Relaxed structures: AgZn

In AgZn, every Ag atom was replaced by Ni, Cu or Au. Each began in the structure of AgZn, and the atoms and the lattice relaxed within its symmetry.

CuZn (Pm-3m), held on the lattice of AgZn, relaxed in PBEsol (our DFT code):
{"group": "Pm-3m", "cell": {"a": 3.119}, "sites": [["Cu", "1a", 0, 0, 0], ["Zn", "1b", 0.5, 0.5, 0.5]]}

CuZn (Pm-3m), held on the lattice of AgZn, relaxed in PBE (GPAW):
{"group": "Pm-3m", "cell": {"a": 3.182}, "sites": [["Cu", "1a", 0, 0, 0], ["Zn", "1b", 0.5, 0.5, 0.5]]}

CuZn (Pm-3m), held on the lattice of AgZn, relaxed in r2SCAN (VASP):
{"group": "Pm-3m", "cell": {"a": 3.144}, "sites": [["Cu", "1a", 0, 0, 0], ["Zn", "1b", 0.5, 0.5, 0.5]]}
